Sc3Ru2PdIn3 (P-62m)

The starting structure is a calculated one from the Alexandria database (agm004504107).

The geometry is from r2SCAN (our DFT code, 500 eV cutoff) under symmetry constraints. Single-point runs followed with the hybrid HSE06 (our DFT code). Values from PBEsol (our DFT code) and the machine-learned potential PET-OMAD-S follow a separate relaxation.

Computing times, on virtual CPUs of a shared AMD EPYC server
Method | k-points | One run
r2SCAN (our DFT code) | 5×5×10 | 55 s on 1 CPU
r2SCAN (VASP) | 5×5×10 | not given
PBEsol (our DFT code) | 5×5×10 | 29 s on 1 CPU
r2SCAN+SOC (our DFT code) | 5×5×10 | 62 s on 2 CPUs
MS-PBEl (VASP) | 5×5×10 | not given
HSE06 (our DFT code) | 5×5×10 | 44 s on 8 CPUs
PET-OMAD-S | n/a | under 1 s on 1 CPU
PBEsol+DMFT (w2dynamics) | 10×6×6 | not given
One run is the wall time to compute the 9-atom cell from scratch, at fixed geometry with those k-points, plus any analysis of its bands, orbitals and charges, which differs between methods. DMFT's k-points and times are for primitive cells, which can have fewer atoms, and one run covers its bands and all the iterations of its loop.

HSE06 tends to make a metal's bands too wide and its moments too large, so a GGA is often nearer to measurement. The density of states is a broadened average over interpolated bands, and can be 20% or more from the value at the Fermi level itself.

data_Sc3Ru2PdIn3
_symmetry_space_group_name_H-M 'P-62m'
_symmetry_Int_Tables_number 189
_cell_length_a 7.613
_cell_length_b 7.613
_cell_length_c 3.388
_cell_angle_alpha 90
_cell_angle_beta 90
_cell_angle_gamma 120
loop_
_atom_site_label
_atom_site_fract_x
_atom_site_fract_y
_atom_site_fract_z
Sc1 0 0.601 0
Ru1 0.3333 0.6667 0.5
Pd1 0 0 0
In1 0 0.2778 0.5

Property | r2SCAN | HSE06 | PBEsol | PET-OMAD-S
Formation energy (eV/atom) | −0.551 | n/a | −0.488 | −0.488
Volume per atom (Å³) | 18.90 | n/a | 18.45 | 18.47
Bulk modulus (GPa) | n/a | n/a | 118 | 116
Density of states at E_F (states/eV per atom) | 0.76 | 0.64 | 0.79 | n/a
Shear modulus (GPa) | n/a | n/a | 27 | 31
Debye temperature from elasticity (K) | n/a | n/a | 235 | 250
Highest phonon at Γ (cm⁻¹) | n/a | n/a | 236 | 232

It has no band gap in r2SCAN. It has none in HSE06 either. Dynamical mean-field theory (PBEsol+DMFT in w2dynamics; U = 4.7 eV and J = 0.62 eV on Ru d) describes the paramagnet at 600 K. Such results depend on U and J. The paramagnet is a Fermi liquid. It has a mass enhancement of 1.1 and no large unscreened d moment.

At 0 K, PBEsol finds no imaginary vibration at the zone centre.